Magnetic moments of Sr2Fe7F18 (P-1)

The starting structure is that of Ba2Ni7F18 (P-1), with Ni replaced by Fe, and Ba replaced by Sr.

VASP relaxed the atoms and the lattice in PBE+U, with PBE PAW potentials (F, Fe_pv, Sr_sv), a 520 eV cutoff, Gaussian smearing of 0.05 eV, U = 5.3 eV on Fe d and 4×3×3 k-points along the computed cell's own vectors. r2SCAN was run once at that geometry, with no U, from the same starting spins. The spins are collinear and spin–orbit coupling is left out, so no moment has an orbital part. An atom's moment is the part within a sphere round it, so the atoms' moments needn't add up to the cell's. In a test, such moments on V to Ni lay typically 0.2 to 0.4 μB from measured ordered moments. In a test, a search of spin orders like the one below ended with antiparallel spins for three in four known antiferromagnets, and with parallel ones for seven in eight ferromagnets.

Computing times, on virtual CPUs of a shared Intel Xeon server
Method | k-points | Work | Runs | Total CPU time
PBE+U (VASP) | 4×3×3 | 1 cell of 27 atoms, relaxed | 8 | 51 h
r2SCAN (VASP) | 4×3×3 | 1 cell of 27 atoms, fixed geometry | 1 | 21 h
A total includes any relaxation, mostly from another method's geometry, and further runs for band edges, spin states, other properties or references, whose cells and meshes can differ.

The PBE+U formation energy is against the pure elements, each relaxed by the same method but with no U on Fe. It includes the fitted corrections of Wang et al. (2021) that the Materials Project uses: −0.462 eV for each F and −2.256 eV for each Fe. In a test on known compounds, such values lay typically 0.05 eV per atom from measured enthalpies, and over 0.18 in one case of ten. It doesn't show whether the crystal is stable against other compounds.

The crystal is triclinic (P-1). Its 27-atom cell in extended XYZ format, in Å:
27
Lattice="7.041 0.1108 -0.2283 -3.0906 6.8176 0.1663 -0.6675 -0.8192 7.7115" pbc="T T T"
F -0.025 2.711 7.596
F 3.308 3.398 0.053
F 2.587 -0.092 6.168
F 0.696 6.201 1.482
F 4.186 2.039 5.094
F -0.903 4.07 2.556
F 1.531 1.041 0.847
F 1.752 5.068 6.803
F -0.345 0.372 5.81
F 1.805 3.253 2.386
F 1.478 2.857 5.263
F -2.247 4.405 7.26
F 5.53 1.704 0.389
F 1.495 6.284 4.319
F 1.788 -0.175 3.331
F 4.159 4.694 4.44
F -0.876 1.416 3.209
F 3.628 5.738 1.839
Fe 1.252 1.298 6.717
Fe 2.031 4.811 0.932
Fe 0.037 2.428 1.632
Fe 3.246 3.681 6.017
Fe 4.673 0.323 6.16
Fe -1.39 5.787 1.489
Fe -0.334 -0.41 3.856
Sr 3.64 1.503 2.652
Sr -0.357 4.606 4.997

Spin moments in μB, in the same order of atoms:
PBE+U: 0.05 0.05 0.01 0.01 0.00 0.00 0.01 0.01 −0.02 0.04 0.04 0.00 0.00 −0.03 −0.03 −0.01 −0.01 −0.02 3.78 3.78 3.78 3.78 −3.78 −3.78 −3.78 0.00 0.00
r2SCAN: 0.08 0.08 0.02 0.02 −0.01 −0.01 0.02 0.02 −0.02 0.07 0.07 0.00 0.00 −0.05 −0.05 −0.02 −0.02 −0.02 3.70 3.70 3.69 3.69 −3.68 −3.68 −3.70 0.00 0.00

Property | Method and value
Net spin moment of the 27-atom cell | PBE+U gives 4.00 μB, r2SCAN gives 4.00 μB
Formation energy | PBE+U gives −2.922 eV/atom
Volume | PBE+U gives 13.78 Å³ per atom

In PBE+U the state given has antiparallel spins that don't cancel, and a gap at the computed k-points. Its spins started with sizes of 5 μB on Fe. The crystal was first relaxed from a start with parallel spins, and two other patterns of signs were then tried at that geometry. The lower lay 7 meV per atom of Fe below the first state, so it was relaxed in its turn and is the one given. The first had parallel spins, with a net moment of 28.00 μB for this cell. So small a difference leaves the true order open. The relaxation kept the symmetry of the atoms and their starting spins. Any distortions of under 0.02 Å were then averaged out.